Crystal record: PdSe6I2 (P-1)

The starting structure is a calculated one, made by putting other elements into a structure from the Materials Project or the Crystallography Open Database and relaxing it with the learned potential PET-OMat.

We optimised the atoms and lattice with plane-wave HSE06+D3 in VASP, keeping the symmetry. For comparison we relaxed it with r2SCAN+D3(BJ) (our DFT code) and the machine-learned potential PET-OMat-S+D3(BJ).

Computing times, on virtual CPUs of a shared AMD EPYC server
Method | k-points | One run
HSE06+D3 (VASP) | 3×2×2 | not given
r2SCAN+D3(BJ) (our DFT code) | 6×4×4 | 2.1 min on 1 CPU
r2SCAN+D3(BJ)-ATM (our DFT code) | 6×4×4 | 96 s on 1 CPU
HSE03 (VASP) | 3×2×2 | not given
PET-OMat-S+D3(BJ) | n/a | under 1 s on 1 CPU
One run is the wall time to compute the 9-atom cell from scratch, at fixed geometry with those k-points, plus any analysis of its bands, orbitals and charges, which differs between methods. Semilocal runs correct the energies, forces and stresses of HSE06+D3 (VASP) for a coarse k-mesh, and a single run's time leaves them out.

Spin-orbit coupling is left out of the properties listed below, though the crystal holds I. The formation energy's elemental references include the I2 molecule. HSE06+D3 (VASP): In tests on layered crystals, this functional mostly had a layer's own lattice within 1%, but put the layers 2 to 3% too far apart. The HSE06+D3 k-mesh is coarse, which can put its gap about 0.1 eV off.

Property | Method and value
Band gap (eV) | HSE06+D3 gives 1.64, r2SCAN+D3(BJ) gives 0.76
Formation energy (eV/atom) | r2SCAN+D3(BJ) gives −0.186, PET-OMat-S+D3(BJ) gives −0.183
Volume per atom (Å³) | HSE06+D3 gives 30.01, r2SCAN+D3(BJ) gives 28.83, PET-OMat-S+D3(BJ) gives 27.34
Bulk modulus (GPa) | PET-OMat-S+D3(BJ) gives 23
Harmonic-mean electron mass (m_e) | r2SCAN+D3(BJ) gives 0.602
Harmonic-mean hole mass (m_e) | r2SCAN+D3(BJ) gives 1.07

In HSE06+D3 the gap is direct.

At 0 K, PET-OMat-S+D3(BJ) finds no imaginary vibration in a supercell of 18 atoms.

{"space_group": "P-1 (No. 2)", "abc_angstrom": [4.716, 7.752, 8.248], "angles": [64.95, 86.24, 81.3], "sites": [["Se", "2i", 0.067, 0.5154, 0.7501], ["Se", "2i", 0.1454, 0.7302, 0.2804], ["Se", "2i", 0.1528, 0.2231, 0.4935], ["Pd", "1a", 0, 0, 0], ["I", "2i", 0.6011, 0.1734, 0.1365]]}